Relaxed structures: W3MoS2Se6

One point defect at a time was put into W3MoS2Se6: S-on-Se antisite (site 3 of 6); Se vacancy (site 6 of 6). The perfect cell has 36 atoms. Its lattice was held, and the atoms relaxed.

W3MoS2Se6 (P3m1), relaxed in PBE+D3(BJ) (GPAW):
{"group": "P3m1", "cell": {"a": 3.245, "c": 25.204}, "sites": [["Mo", "1b", "1/3", "2/3", 0.1317], ["S", "1b", "1/3", "2/3", 0.3072], ["S", "1c", "2/3", "1/3", 0.1921], ["Se", "1b", "1/3", "2/3", 0.4357], ["Se", "1b", "1/3", "2/3", 0.8099], ["Se", "1b", "1/3", "2/3", 0.9447], ["Se", "1c", "2/3", "1/3", 0.0644], ["Se", "1c", "2/3", "1/3", 0.5557], ["Se", "1c", "2/3", "1/3", 0.6904], ["W", "1b", "1/3", "2/3", 0.623], ["W", "1c", "2/3", "1/3", 0.3679], ["W", "1c", "2/3", "1/3", 0.8773]]}

A neutral S-on-Se antisite (site 3 of 6) in W3MoS2Se6 (P3m1), 36-atom cell, relaxed in PBE+D3(BJ) (GPAW):
{"group": "P31m", "cell": {"a": 5.62, "c": 25.204}, "sites": [["Mo", "1a", 0, 0, 0.8687], ["Mo", "2b", "1/3", "2/3", 0.8689], ["S", "1a", 0, 0, 0.0606], ["S", "1a", 0, 0, 0.693], ["S", "2b", "1/3", "2/3", 0.693], ["S", "3c", 0, 0.6664, 0.8085], ["Se", "1a", 0, 0, 0.1901], ["Se", "1a", 0, 0, 0.5644], ["Se", "2b", "1/3", "2/3", 0.0543], ["Se", "2b", "1/3", "2/3", 0.1886], ["Se", "2b", "1/3", "2/3", 0.5644], ["Se", "3c", 0, 0.6665, 0.3093], ["Se", "3c", 0, 0.6667, 0.444], ["Se", "3c", 0, 0.6676, 0.9362], ["W", "1a", 0, 0, 0.3766], ["W", "2b", "1/3", "2/3", 0.3766], ["W", "3c", 0, "2/3", 0.6322], ["W", "3c", 0, 0.6706, 0.1215]]}

A neutral Se vacancy (site 6 of 6) in W3MoS2Se6 (P3m1), 36-atom cell, relaxed in PBE+D3(BJ) (GPAW):
{"group": "P31m", "cell": {"a": 5.62, "c": 25.204}, "sites": [["Mo", "3c", 0, "1/3", 0.868], ["S", "1a", 0, 0, 0.8076], ["S", "2b", "1/3", "2/3", 0.8076], ["S", "3c", 0, 0.3336, 0.6925], ["Se", "1a", 0, 0, 0.3084], ["Se", "1a", 0, 0, 0.9353], ["Se", "2b", "1/3", "2/3", 0.3121], ["Se", "2b", "1/3", "2/3", 0.4446], ["Se", "2b", "1/3", "2/3", 0.9353], ["Se", "3c", 0, 0.3325, 0.564], ["Se", "3c", 0, 0.3333, 0.0552], ["Se", "3c", 0, 0.3335, 0.1899], ["W", "1a", 0, 0, 0.1226], ["W", "1a", 0, 0, 0.6319], ["W", "2b", "1/3", "2/3", 0.1226], ["W", "2b", "1/3", "2/3", 0.6317], ["W", "3c", 0, 0.318, 0.3779]]}
